Relaxed structures: W2Ru3Ir3

In W2Ru3Ir3, one W atom in 6 (site 1 of 2) was replaced by Mo, Hf or Ta. All runs used one cell of 24 atoms, in which the atoms and the lattice relaxed.

W2Ru3Ir3 (P-6m2), relaxed in HSE06:
{"group": "P-6m2", "cell": {"a": 5.451, "c": 4.351}, "sites": [["Ir", "3k", 0.1671, 0.3343, 0.5], ["Ru", "3j", 0.002, 0.501, 0], ["W", "1a", 0, 0, 0], ["W", "1f", "2/3", "1/3", 0.5]]}

W2Ru3Ir3 (P-6m2), relaxed in HISS:
{"group": "P-6m2", "cell": {"a": 5.431, "c": 4.336}, "sites": [["Ir", "3k", 0.1668, 0.3337, 0.5], ["Ru", "3j", 0.002, 0.501, 0], ["W", "1a", 0, 0, 0], ["W", "1f", "2/3", "1/3", 0.5]]}

Mo substituting for W (site 1 of 2) in W2Ru3Ir3 (P-6m2), 1 in 6, relaxed in r2SCAN:
{"group": "R32", "cell": {"a": 9.486, "c": 13.118}, "sites": [["Ir", "9d", 0, 0.1673, 0], ["Ir", "18f", 0, 0.1673, 0.6667], ["Mo", "3b", 0, 0, 0.5], ["Ru", "9e", 0, 0.4992, 0.5], ["Ru", "18f", 0, 0.499, 0.1666], ["W", "6c", 0, 0, 0.1666], ["W", "9d", 0, 0.6664, 0]]}

Mo substituting for W (site 1 of 2) in W2Ru3Ir3 (P-6m2), 1 in 6, relaxed in PBEsol:
{"group": "R32", "cell": {"a": 9.448, "c": 13.069}, "sites": [["Ir", "9d", 0, 0.1676, 0], ["Ir", "18f", 0, 0.1675, 0.6667], ["Mo", "3b", 0, 0, 0.5], ["Ru", "9e", 0, 0.4992, 0.5], ["Ru", "18f", 0.0001, 0.4991, 0.1666], ["W", "6c", 0, 0, 0.1666], ["W", "9d", 0, 0.6664, 0]]}

Mo substituting for W (site 1 of 2) in W2Ru3Ir3 (P-6m2), 1 in 6, relaxed in HSE06:
{"group": "R32", "cell": {"a": 9.438, "c": 13.048}, "sites": [["Ir", "9d", 0, 0.1671, 0], ["Ir", "18f", 0, 0.1669, 0.6666], ["Mo", "3b", 0, 0, 0.5], ["Ru", "9e", 0, 0.499, 0.5], ["Ru", "18f", 0.0001, 0.4989, 0.1666], ["W", "6c", 0, 0, 0.1666], ["W", "9d", 0, 0.6664, 0]]}

Mo substituting for W (site 1 of 2) in W2Ru3Ir3 (P-6m2), 1 in 6, relaxed in HISS:
{"group": "R32", "cell": {"a": 9.403, "c": 13.001}, "sites": [["Ir", "9d", 0, 0.1669, 0], ["Ir", "18f", 0, 0.1666, 0.6666], ["Mo", "3b", 0, 0, 0.5], ["Ru", "9e", 0, 0.499, 0.5], ["Ru", "18f", 0.0001, 0.4989, 0.1666], ["W", "6c", 0, 0, 0.1666], ["W", "9d", 0, 0.6664, 0]]}

Hf substituting for W (site 1 of 2) in W2Ru3Ir3 (P-6m2), 1 in 6, relaxed in r2SCAN:
{"group": "R32", "cell": {"a": 9.515, "c": 13.197}, "sites": [["Hf", "3b", 0, 0, 0.5], ["Ir", "9d", 0, 0.1667, 0], ["Ir", "18f", 0.0005, 0.1702, 0.6686], ["Ru", "9e", 0, 0.4993, 0.5], ["Ru", "18f", 0.0044, 0.5018, 0.8328], ["W", "6c", 0, 0, 0.1677], ["W", "9d", 0, 0.6658, 0]]}

Hf substituting for W (site 1 of 2) in W2Ru3Ir3 (P-6m2), 1 in 6, relaxed in PBEsol:
{"group": "R32", "cell": {"a": 9.477, "c": 13.145}, "sites": [["Hf", "3b", 0, 0, 0.5], ["Ir", "9d", 0, 0.167, 0], ["Ir", "18f", 0.0005, 0.1703, 0.6686], ["Ru", "9e", 0, 0.4994, 0.5], ["Ru", "18f", 0.0042, 0.5016, 0.8328], ["W", "6c", 0, 0, 0.1677], ["W", "9d", 0, 0.6658, 0]]}

Hf substituting for W (site 1 of 2) in W2Ru3Ir3 (P-6m2), 1 in 6, relaxed in HSE06:
{"group": "R32", "cell": {"a": 9.47, "c": 13.137}, "sites": [["Hf", "3b", 0, 0, 0.5], ["Ir", "9d", 0, 0.1664, 0], ["Ir", "18f", 0.0004, 0.1696, 0.6688], ["Ru", "9e", 0, 0.4991, 0.5], ["Ru", "18f", 0.0043, 0.5016, 0.8328], ["W", "6c", 0, 0, 0.1677], ["W", "9d", 0, 0.6661, 0]]}

Hf substituting for W (site 1 of 2) in W2Ru3Ir3 (P-6m2), 1 in 6, relaxed in HISS:
{"group": "R32", "cell": {"a": 9.433, "c": 13.1}, "sites": [["Hf", "3b", 0, 0, 0.5], ["Ir", "9d", 0, 0.1661, 0], ["Ir", "18f", 0.0003, 0.1691, 0.669], ["Ru", "9e", 0, 0.4991, 0.5], ["Ru", "18f", 0.0041, 0.5014, 0.8328], ["W", "6c", 0, 0, 0.1676], ["W", "9d", 0, 0.666, 0]]}

Ta substituting for W (site 1 of 2) in W2Ru3Ir3 (P-6m2), 1 in 6, relaxed in r2SCAN:
{"group": "R32", "cell": {"a": 9.499, "c": 13.156}, "sites": [["Ir", "9d", 0, 0.1672, 0], ["Ir", "18f", 0.0002, 0.1688, 0.6674], ["Ru", "9e", 0, 0.4993, 0.5], ["Ru", "18f", 0.0019, 0.5004, 0.8331], ["Ta", "3b", 0, 0, 0.5], ["W", "6c", 0, 0, 0.1672], ["W", "9d", 0, 0.6663, 0]]}

Ta substituting for W (site 1 of 2) in W2Ru3Ir3 (P-6m2), 1 in 6, relaxed in PBEsol:
{"group": "R32", "cell": {"a": 9.462, "c": 13.106}, "sites": [["Ir", "9d", 0, 0.1675, 0], ["Ir", "18f", 0.0002, 0.169, 0.6674], ["Ru", "9e", 0, 0.4993, 0.5], ["Ru", "18f", 0.0019, 0.5004, 0.8331], ["Ta", "3b", 0, 0, 0.5], ["W", "6c", 0, 0, 0.1672], ["W", "9d", 0, 0.6663, 0]]}

Ta substituting for W (site 1 of 2) in W2Ru3Ir3 (P-6m2), 1 in 6, relaxed in HSE06:
{"group": "R32", "cell": {"a": 9.453, "c": 13.094}, "sites": [["Ir", "9d", 0, 0.1669, 0], ["Ir", "18f", 0.0002, 0.1684, 0.6675], ["Ru", "9e", 0, 0.4992, 0.5], ["Ru", "18f", 0.0019, 0.5003, 0.8331], ["Ta", "3b", 0, 0, 0.5], ["W", "6c", 0, 0, 0.1672], ["W", "9d", 0, 0.6664, 0]]}

Ta substituting for W (site 1 of 2) in W2Ru3Ir3 (P-6m2), 1 in 6, relaxed in HISS:
{"group": "R32", "cell": {"a": 9.42, "c": 13.044}, "sites": [["Ir", "9d", 0, 0.1665, 0], ["Ir", "18f", 0.0001, 0.168, 0.6676], ["Ru", "9e", 0, 0.4993, 0.5], ["Ru", "18f", 0.0018, 0.5005, 0.8331], ["Ta", "3b", 0, 0, 0.5], ["W", "6c", 0, 0, 0.1672], ["W", "9d", 0, 0.6664, 0]]}
